Relaxed structures: GaZnInO4

In GaZnInO4, one O atom in 16 (next to 1 Ga and 3 In) was replaced by N or P. All runs used one cell of 28 atoms, in which the atoms and the lattice relaxed.

N substituting for O (next to 1 Ga and 3 In) in GaZnInO4 (R3m), 1 in 16, spin-polarized, relaxed in r2SCAN:
{"group": "R3m", "cell": {"a": 6.635, "c": 25.803}, "sites": [["Ga", "3a", 0, 0, 0.7127], ["Ga", "9b", 0.1667, 0.3333, 0.0462], ["In", "3a", 0, 0, 0.4968], ["In", "9b", 0.0006, 0.5003, 0.4975], ["N", "3a", 0, 0, 0.788], ["O", "3a", 0, 0, 0.2043], ["O", "3a", 0, 0, 0.3793], ["O", "3a", 0, 0, 0.637], ["O", "9b", 0.0004, 0.5002, 0.7887], ["O", "9b", 0.0034, 0.5017, 0.2058], ["O", "9b", 0.1678, 0.3356, 0.9694], ["O", "9b", 0.1689, 0.3377, 0.7105], ["Zn", "3a", 0, 0, 0.281], ["Zn", "9b", 0.1667, 0.3334, 0.6155]]}

N substituting for O (next to 1 Ga and 3 In) in GaZnInO4 (R3m), 1 in 16, spin-polarized, relaxed in PBEsol:
{"group": "R3m", "cell": {"a": 6.648, "c": 25.731}, "sites": [["Ga", "3a", 0, 0, 0.2866], ["Ga", "9b", 0.0004, 0.5002, 0.2872], ["In", "3a", 0, 0, 0.5028], ["In", "9b", 0.1675, 0.335, 0.836], ["N", "3a", 0, 0, 0.2113], ["O", "3a", 0, 0, 0.363], ["O", "3a", 0, 0, 0.621], ["O", "3a", 0, 0, 0.796], ["O", "9b", 0.0025, 0.5013, 0.3643], ["O", "9b", 0.0042, 0.5021, 0.6233], ["O", "9b", 0.1667, 0.3333, 0.5446], ["O", "9b", 0.1685, 0.3371, 0.1272], ["Zn", "3a", 0, 0, 0.7192], ["Zn", "9b", 0.1668, 0.3337, 0.0509]]}

N substituting for O (next to 1 Ga and 3 In) in GaZnInO4 (R3m), 1 in 16, spin-polarized, relaxed in r2SCAN+D3(BJ):
{"group": "R3m", "cell": {"a": 6.618, "c": 25.725}, "sites": [["Ga", "3a", 0, 0, 0.2873], ["Ga", "9b", 0.0001, 0.5, 0.2872], ["In", "3a", 0, 0, 0.5031], ["In", "9b", 0.167, 0.334, 0.8358], ["N", "3a", 0, 0, 0.212], ["O", "3a", 0, 0, 0.3631], ["O", "3a", 0, 0, 0.6207], ["O", "3a", 0, 0, 0.7956], ["O", "9b", 0.0023, 0.5011, 0.364], ["O", "9b", 0.0043, 0.5021, 0.6228], ["O", "9b", 0.1669, 0.3339, 0.5446], ["O", "9b", 0.1684, 0.3368, 0.1275], ["Zn", "3a", 0, 0, 0.719], ["Zn", "9b", 0, 0.5, 0.7178]]}

P substituting for O (next to 1 Ga and 3 In) in GaZnInO4 (R3m), 1 in 16, spin-polarized, relaxed in r2SCAN:
{"group": "R3m", "cell": {"a": 6.684, "c": 26.561}, "sites": [["Ga", "3a", 0, 0, 0.7], ["Ga", "9b", 0.0025, 0.5012, 0.714], ["In", "3a", 0, 0, 0.496], ["In", "9b", 0.1726, 0.3451, 0.8368], ["O", "3a", 0, 0, 0.2086], ["O", "3a", 0, 0, 0.3803], ["O", "3a", 0, 0, 0.6313], ["O", "9b", 0.0045, 0.5022, 0.7896], ["O", "9b", 0.0092, 0.5046, 0.2074], ["O", "9b", 0.1691, 0.3382, 0.9696], ["O", "9b", 0.1727, 0.3454, 0.7061], ["P", "3a", 0, 0, 0.7832], ["Zn", "3a", 0, 0, 0.2851], ["Zn", "9b", 0.1714, 0.3428, 0.6151]]}

P substituting for O (next to 1 Ga and 3 In) in GaZnInO4 (R3m), 1 in 16, spin-polarized, relaxed in PBEsol (doubtful):
{"group": "R3m", "cell": {"a": 6.685, "c": 26.56}, "sites": [["Ga", "3a", 0, 0, 0.6998], ["Ga", "9b", 0.0021, 0.5011, 0.714], ["In", "3a", 0, 0, 0.4962], ["In", "9b", 0.1724, 0.3447, 0.8367], ["O", "3a", 0, 0, 0.2086], ["O", "3a", 0, 0, 0.3802], ["O", "3a", 0, 0, 0.6308], ["O", "9b", 0.0038, 0.5019, 0.7897], ["O", "9b", 0.0088, 0.5044, 0.2076], ["O", "9b", 0.169, 0.3381, 0.9696], ["O", "9b", 0.1723, 0.3446, 0.7061], ["P", "3a", 0, 0, 0.7832], ["Zn", "3a", 0, 0, 0.2851], ["Zn", "9b", 0.1716, 0.3432, 0.615]]}

P substituting for O (next to 1 Ga and 3 In) in GaZnInO4 (R3m), 1 in 16, spin-polarized, relaxed in r2SCAN+D3(BJ):
{"group": "R3m", "cell": {"a": 6.665, "c": 26.484}, "sites": [["Ga", "3a", 0, 0, 0.6999], ["Ga", "9b", 0.0024, 0.5012, 0.714], ["In", "3a", 0, 0, 0.4959], ["In", "9b", 0.1725, 0.345, 0.8369], ["O", "3a", 0, 0, 0.2087], ["O", "3a", 0, 0, 0.3804], ["O", "3a", 0, 0, 0.6311], ["O", "9b", 0.0048, 0.5024, 0.7896], ["O", "9b", 0.0094, 0.5047, 0.2075], ["O", "9b", 0.1691, 0.3382, 0.9696], ["O", "9b", 0.1726, 0.3451, 0.706], ["P", "3a", 0, 0, 0.7832], ["Zn", "3a", 0, 0, 0.2851], ["Zn", "9b", 0.1714, 0.3429, 0.6151]]}
